ZnAl2SnN4 (I-42m)

This crystal was modelled from ZnAl2GeN4 (I-42m) by replacing Ge by Sn.

Method
We optimised the atoms and lattice with plane-wave r2SCAN in our DFT code, keeping the symmetry. For comparison we relaxed it with the hybrid HSE06 (our DFT code), PBEsol (our DFT code) and the machine-learned potential PET-MAD-S 1.6.

Computing times, on virtual CPUs of a shared AMD EPYC server
Method | k-points | One run
r2SCAN (our DFT code) | 7×7×7 | 31 s on 1 CPU
PBEsol (our DFT code) | 7×7×7 | 26 s on 1 CPU
r2SCAN+SOC (our DFT code) | 7×7×7 | 59 s on 1 CPU
DD-RSH-CAM (VASP) | 4×4×4 | not given
HSE06 (our DFT code) | 4×4×4 | 51 s on 1 CPU
PET-MAD-S 1.6 | n/a | under 1 s on 1 CPU
One run is the wall time to compute the 8-atom cell from scratch, at fixed geometry with those k-points, plus any analysis of its bands, orbitals and charges, which differs between methods. One run of DD-RSH-CAM (VASP) leaves out the run for its permittivity. Semilocal runs correct the energies, forces and stresses of HSE06 (our DFT code) for a coarse k-mesh, and a single run's time leaves them out.

The HSE06 k-mesh is coarse, which can put its gap about 0.05 eV off.

Properties
Property | r2SCAN | HSE06 | PBEsol | PET-MAD-S 1.6
Band gap (eV) | 2.06 | 2.92 | 1.58 | n/a
Formation energy (eV/atom) | −0.828 | −0.706 | −0.737 | −0.871
Volume per atom (Å³) | 11.84 | 11.81 | 11.83 | 11.84
Mean static permittivity | 9.5 | n/a | 10.2 | n/a
Bulk modulus (GPa) | n/a | 183 | 174 | 177
Harmonic-mean electron mass (m_e) | 0.218 | 0.234 | 0.195 | n/a
Harmonic-mean hole mass (m_e) | 0.48 | 0.51 | 0.43 | n/a
Long-wavelength refractive index | 2.31 | n/a | 2.43 | n/a
Shear modulus (GPa) | n/a | 97 | 88 | 100
Debye temperature from elasticity (K) | n/a | 631 | 603 | 639
Highest TO phonon at Γ (cm⁻¹) | 691 | 705 | 669 | 694

In r2SCAN the gap is direct; the valence edge is mainly N p. The cohesive energies that follow leave out zero-point motion and spin-orbit coupling. Auxiliary-field quantum Monte Carlo (AFQMC, in our DFT code with VASP) gives a cohesive energy of 4.76 ± 0.07 eV/atom at the r2SCAN geometry, while PBEsol gives 5.05, r2SCAN gives 4.70, Hartree-Fock gives 2.68 and the RPA on Hartree-Fock's orbitals gives 4.32.

Stability
At 0 K, r2SCAN finds no imaginary vibration at the zone centre.

Structure
The crystal is tetragonal, I-42m (No. 121), with a = 4.543 Å, c = 9.177 Å. Its sites are N 8i (0.248, 0.248, 0.138); Al 4d (0, 1/2, 1/4); Zn 2a (0, 0, 0); Sn 2b (0, 0, 1/2). Al has 4 N at 1.90 Å; Zn has 4 N at 2.04 Å; Sn has 4 N at 2.06 Å.